Relaxed structures: C2HCl5

Hydrostatic pressure was applied to C2HCl5. The atoms and the lattice relaxed at each pressure.

C2HCl5 (Pnma), relaxed in HSE06+D3 (VASP):
{"group": "Pnma", "cell": {"a": 10.621, "b": 10.857, "c": 6.344}, "sites": [["C", "4c", 0.0551, 0.25, 0.838], ["C", "4c", 0.1848, 0.25, 0.949], ["Cl", "4c", 0.0692, 0.75, 0.9801], ["Cl", "8d", 0.046, 0.1184, 0.6764], ["Cl", "8d", 0.2059, 0.1172, 0.1021], ["H", "4c", 0.2434, 0.75, 0.3264]]}

C2HCl5 (Pnma), at 0.5 GPa, relaxed in HSE06+D3 (VASP):
{"group": "Pnma", "cell": {"a": 10.445, "b": 10.568, "c": 6.174}, "sites": [["C", "4c", 0.0535, 0.25, 0.8376], ["C", "4c", 0.1855, 0.25, 0.9508], ["Cl", "4c", 0.0722, 0.75, 0.9746], ["Cl", "8d", 0.0442, 0.115, 0.6719], ["Cl", "8d", 0.2068, 0.1136, 0.1077], ["H", "4c", 0.2416, 0.75, 0.3247]]}

C2HCl5 (Pnma), at 0.5 GPa, relaxed in rVV10 (our DFT code):
{"group": "Pnma", "cell": {"a": 10.211, "b": 10.324, "c": 6.027}, "sites": [["C", "4c", 0.0505, 0.25, 0.8367], ["C", "4c", 0.1863, 0.25, 0.9513], ["Cl", "4c", 0.0804, 0.75, 0.9671], ["Cl", "8d", 0.0406, 0.1093, 0.663], ["Cl", "8d", 0.2087, 0.1075, 0.1152], ["H", "4c", 0.2383, 0.75, 0.322]]}

C2HCl5 (Pnma), at 0.5 GPa, relaxed in r2SCAN+D3(BJ) (our DFT code):
{"group": "Pnma", "cell": {"a": 10.256, "b": 10.367, "c": 6.081}, "sites": [["C", "4c", 0.0505, 0.25, 0.8377], ["C", "4c", 0.1857, 0.25, 0.9495], ["Cl", "4c", 0.0772, 0.75, 0.9676], ["Cl", "8d", 0.0402, 0.1113, 0.6677], ["Cl", "8d", 0.208, 0.1097, 0.1099], ["H", "4c", 0.2405, 0.75, 0.3209]]}

C2HCl5 (Pnma), at 0.5 GPa, relaxed in r2SCAN+D4 (our DFT code):
{"group": "Pnma", "cell": {"a": 10.331, "b": 10.377, "c": 6.068}, "sites": [["C", "4c", 0.051, 0.25, 0.8384], ["C", "4c", 0.186, 0.25, 0.9478], ["Cl", "4c", 0.0746, 0.75, 0.9643], ["Cl", "8d", 0.0397, 0.1113, 0.6683], ["Cl", "8d", 0.2092, 0.1098, 0.1084], ["H", "4c", 0.2416, 0.75, 0.3176]]}

C2HCl5 (Pnma), at 1 GPa, relaxed in HSE06+D3 (VASP):
{"group": "Pnma", "cell": {"a": 10.369, "b": 10.385, "c": 6.045}, "sites": [["C", "4c", 0.0522, 0.25, 0.8376], ["C", "4c", 0.1857, 0.25, 0.9502], ["Cl", "4c", 0.0731, 0.75, 0.9683], ["Cl", "8d", 0.0417, 0.1127, 0.6688], ["Cl", "8d", 0.208, 0.1112, 0.1099], ["H", "4c", 0.2418, 0.75, 0.32]]}

C2HCl5 (Pnma), at 1 GPa, relaxed in rVV10 (our DFT code):
{"group": "Pnma", "cell": {"a": 10.07, "b": 10.234, "c": 6.0}, "sites": [["C", "4c", 0.049, 0.25, 0.8362], ["C", "4c", 0.186, 0.25, 0.9531], ["Cl", "4c", 0.0844, 0.75, 0.9682], ["Cl", "8d", 0.04, 0.1082, 0.6617], ["Cl", "8d", 0.2074, 0.1062, 0.1177], ["H", "4c", 0.2369, 0.75, 0.3245]]}

C2HCl5 (Pnma), at 1 GPa, relaxed in r2SCAN+D3(BJ) (our DFT code):
{"group": "Pnma", "cell": {"a": 10.182, "b": 10.245, "c": 6.004}, "sites": [["C", "4c", 0.0493, 0.25, 0.8379], ["C", "4c", 0.1857, 0.25, 0.9493], ["Cl", "4c", 0.0785, 0.75, 0.9636], ["Cl", "8d", 0.0383, 0.1097, 0.6661], ["Cl", "8d", 0.2084, 0.108, 0.1114], ["H", "4c", 0.2404, 0.75, 0.3182]]}

C2HCl5 (Pnma), at 1 GPa, relaxed in r2SCAN+D4 (our DFT code):
{"group": "Pnma", "cell": {"a": 10.267, "b": 10.251, "c": 5.976}, "sites": [["C", "4c", 0.0502, 0.25, 0.8388], ["C", "4c", 0.1864, 0.25, 0.9476], ["Cl", "4c", 0.0751, 0.75, 0.9591], ["Cl", "8d", 0.0379, 0.1098, 0.6665], ["Cl", "8d", 0.2101, 0.1081, 0.1101], ["H", "4c", 0.2413, 0.75, 0.3143]]}

C2HCl5 (Pnma), at 1.5 GPa, relaxed in HSE06+D3 (VASP):
{"group": "Pnma", "cell": {"a": 10.29, "b": 10.262, "c": 5.955}, "sites": [["C", "4c", 0.0513, 0.25, 0.8375], ["C", "4c", 0.1861, 0.25, 0.9502], ["Cl", "4c", 0.074, 0.75, 0.9643], ["Cl", "8d", 0.0404, 0.1112, 0.6665], ["Cl", "8d", 0.2087, 0.1096, 0.1119], ["H", "4c", 0.2412, 0.75, 0.3174]]}

C2HCl5 (Pnma), at 1.5 GPa, relaxed in rVV10 (our DFT code):
{"group": "Pnma", "cell": {"a": 10.011, "b": 10.158, "c": 5.942}, "sites": [["C", "4c", 0.0485, 0.25, 0.8362], ["C", "4c", 0.1864, 0.25, 0.9531], ["Cl", "4c", 0.0849, 0.75, 0.9652], ["Cl", "8d", 0.039, 0.1074, 0.6603], ["Cl", "8d", 0.2079, 0.1051, 0.1188], ["H", "4c", 0.2363, 0.75, 0.3228]]}

C2HCl5 (Pnma), at 1.5 GPa, relaxed in r2SCAN+D4 (our DFT code):
{"group": "Pnma", "cell": {"a": 10.18, "b": 10.163, "c": 5.915}, "sites": [["C", "4c", 0.0495, 0.25, 0.8387], ["C", "4c", 0.1867, 0.25, 0.9481], ["Cl", "4c", 0.0765, 0.75, 0.9567], ["Cl", "8d", 0.037, 0.1088, 0.6649], ["Cl", "8d", 0.2104, 0.1068, 0.1119], ["H", "4c", 0.2404, 0.75, 0.3134]]}

C2HCl5 (Pnma), at 2 GPa, relaxed in HSE06+D3 (VASP):
{"group": "Pnma", "cell": {"a": 10.23, "b": 10.16, "c": 5.881}, "sites": [["C", "4c", 0.0508, 0.25, 0.8376], ["C", "4c", 0.1866, 0.25, 0.95], ["Cl", "4c", 0.0744, 0.75, 0.9604], ["Cl", "8d", 0.0392, 0.11, 0.6648], ["Cl", "8d", 0.2096, 0.1082, 0.1132], ["H", "4c", 0.2408, 0.75, 0.3147]]}

C2HCl5 (Pnma), at 2 GPa, relaxed in rVV10 (our DFT code):
{"group": "Pnma", "cell": {"a": 9.927, "b": 10.098, "c": 5.91}, "sites": [["C", "4c", 0.0478, 0.25, 0.836], ["C", "4c", 0.1865, 0.25, 0.9538], ["Cl", "4c", 0.0867, 0.75, 0.9646], ["Cl", "8d", 0.0385, 0.1068, 0.6592], ["Cl", "8d", 0.2075, 0.1042, 0.1202], ["H", "4c", 0.2353, 0.75, 0.3233]]}

C2HCl5 (Pnma), at 2 GPa, relaxed in r2SCAN+D3(BJ) (our DFT code):
{"group": "Pnma", "cell": {"a": 10.011, "b": 10.092, "c": 5.897}, "sites": [["C", "4c", 0.0481, 0.25, 0.8372], ["C", "4c", 0.1865, 0.25, 0.9503], ["Cl", "4c", 0.0813, 0.75, 0.9603], ["Cl", "8d", 0.037, 0.1081, 0.6626], ["Cl", "8d", 0.2087, 0.1058, 0.1147], ["H", "4c", 0.2383, 0.75, 0.3171]]}

C2HCl5 (Pnma), at 2 GPa, relaxed in r2SCAN+D4 (our DFT code):
{"group": "Pnma", "cell": {"a": 10.137, "b": 10.081, "c": 5.852}, "sites": [["C", "4c", 0.0491, 0.25, 0.8391], ["C", "4c", 0.1872, 0.25, 0.948], ["Cl", "4c", 0.0765, 0.75, 0.9529], ["Cl", "8d", 0.036, 0.1078, 0.6638], ["Cl", "8d", 0.2111, 0.1057, 0.1131], ["H", "4c", 0.2401, 0.75, 0.3112]]}
